Relaxed structures: Ni3AuSn2

Biaxial strain was applied to Ni3AuSn2 in the (0001) plane. Positive strain is tensile. The atoms and the rest of the lattice relaxed, so that the only stress is the imposed one.

Ni3AuSn2 (P63/mmc), -0.75% biaxial strain in the (0001) plane, relaxed in r2SCAN (VASP):
{"group": "P6_3/mmc", "cell": {"a": 5.062, "c": 8.834}, "sites": [["Au", "2c", "1/3", "2/3", 0.25], ["Ni", "6g", 0, 0.5, 0], ["Sn", "2a", 0, 0, 0], ["Sn", "2d", "1/3", "2/3", 0.75]]}

Ni3AuSn2 (P63/mmc), -0.75% biaxial strain in the (0001) plane, relaxed in PBEsol (VASP):
{"group": "P6_3/mmc", "cell": {"a": 5.039, "c": 8.769}, "sites": [["Au", "2c", "1/3", "2/3", 0.25], ["Ni", "6g", 0, 0.5, 0], ["Sn", "2a", 0, 0, 0], ["Sn", "2d", "1/3", "2/3", 0.75]]}

Ni3AuSn2 (P63/mmc), +0.75% biaxial strain in the (0001) plane, relaxed in r2SCAN (VASP):
{"group": "P6_3/mmc", "cell": {"a": 5.139, "c": 8.745}, "sites": [["Au", "2c", "1/3", "2/3", 0.25], ["Ni", "6g", 0, 0.5, 0], ["Sn", "2a", 0, 0, 0], ["Sn", "2d", "1/3", "2/3", 0.75]]}

Ni3AuSn2 (P63/mmc), +0.75% biaxial strain in the (0001) plane, relaxed in PBEsol (VASP):
{"group": "P6_3/mmc", "cell": {"a": 5.115, "c": 8.682}, "sites": [["Au", "2c", "1/3", "2/3", 0.25], ["Ni", "6g", 0, 0.5, 0], ["Sn", "2a", 0, 0, 0], ["Sn", "2d", "1/3", "2/3", 0.75]]}

Ni3AuSn2 (P63/mmc), +1.5% biaxial strain in the (0001) plane, relaxed in r2SCAN (VASP):
{"group": "P6_3/mmc", "cell": {"a": 5.177, "c": 8.702}, "sites": [["Au", "2c", "1/3", "2/3", 0.25], ["Ni", "6g", 0, 0.5, 0], ["Sn", "2a", 0, 0, 0], ["Sn", "2d", "1/3", "2/3", 0.75]]}

Ni3AuSn2 (P63/mmc), +1.5% biaxial strain in the (0001) plane, relaxed in PBEsol (VASP):
{"group": "P6_3/mmc", "cell": {"a": 5.153, "c": 8.64}, "sites": [["Au", "2c", "1/3", "2/3", 0.25], ["Ni", "6g", 0, 0.5, 0], ["Sn", "2a", 0, 0, 0], ["Sn", "2d", "1/3", "2/3", 0.75]]}

Ni3AuSn2 (P63/mmc), +1.5% biaxial strain in the (0001) plane, other dimensions held, relaxed in r2SCAN (VASP):
{"group": "P6_3/mmc", "cell": {"a": 5.177, "c": 8.789}, "sites": [["Au", "2c", "1/3", "2/3", 0.25], ["Ni", "6g", 0, 0.5, 0], ["Sn", "2a", 0, 0, 0], ["Sn", "2d", "1/3", "2/3", 0.75]]}

Ni3AuSn2 (P63/mmc), +1.5% biaxial strain in the (0001) plane, other dimensions held, relaxed in PBEsol (VASP):
{"group": "P6_3/mmc", "cell": {"a": 5.153, "c": 8.725}, "sites": [["Au", "2c", "1/3", "2/3", 0.25], ["Ni", "6g", 0, 0.5, 0], ["Sn", "2a", 0, 0, 0], ["Sn", "2d", "1/3", "2/3", 0.75]]}
